Relaxed structures: HfSnSe4

Sheets with different numbers of (100) layers were taken from layered HfSnSe4, stacked as in the bulk. Indices refer to the conventional cell of the ordered crystal (C2/m). On the hexagonal axes of the simpler crystal in which Sn and Hf aren't told apart, (100) is of the type {0001}. Each sheet stands free in vacuum, and its atoms and in-plane lattice relaxed.

HfSnSe4 (C2/m), relaxed in PBE+D3(BJ) (VASP):
{"group": "C2/m", "cell": {"a": 13.946, "b": 3.771, "c": 13.16, "beta": 119.12}, "sites": [["Hf", "4i", 0.2405, 0, 0.8748], ["Se", "4i", 0.1158, 0.5, 0.7278], ["Se", "4i", 0.1192, 0, 0.4774], ["Se", "4i", 0.1214, 0.5, 0.2181], ["Se", "4i", 0.1227, 0, 0.9819], ["Sn", "4i", 0.2473, 0, 0.3723]]}

A sheet of HfSnSe4 (C2/m), 1 layer, relaxed in PBE+D3(BJ) (VASP):
12
Lattice="3.7787 0 0 0 13.1544 0 0 0 16.2683" pbc="T T F"
Se 1.889 8.776 6.45
Se 0 5.442 6.529
Se 1.889 2.042 6.605
Se 0 12.124 6.606
Hf 0 9.874 7.962
Sn 0 3.218 8.13
Sn 1.889 6.542 8.138
Hf 1.889 13.041 8.306
Se 1.889 4.318 9.74
Se 0 7.718 9.664
Se 1.889 10.791 9.662
Se 0 0.984 9.818

A sheet of HfSnSe4 (C2/m), 2 layers, relaxed in PBE+D3(BJ) (VASP):
24
Lattice="3.7755 0 0 0 13.154 0 0 0 22.36" pbc="T T F"
Se 0 5.451 6.518
Se 1.888 8.768 6.469
Se 1.888 2.031 6.566
Se 0 12.086 6.583
Hf 0 9.862 7.99
Sn 0 3.212 8.09
Sn 1.888 6.536 8.142
Hf 1.888 13.029 8.264
Se 1.888 4.289 9.712
Se 0 7.706 9.679
Se 1.888 10.805 9.668
Se 0 0.967 9.774
Se 1.888 2.076 12.648
Se 0 5.399 12.586
Se 1.888 8.714 12.692
Se 0 11.814 12.681
Hf 1.888 6.491 14.096
Sn 1.888 12.983 14.218
Sn 0 3.154 14.27
Hf 0 9.657 14.37
Se 0 0.914 15.842
Se 1.888 4.335 15.794
Se 0 7.434 15.777
Se 1.888 10.752 15.891
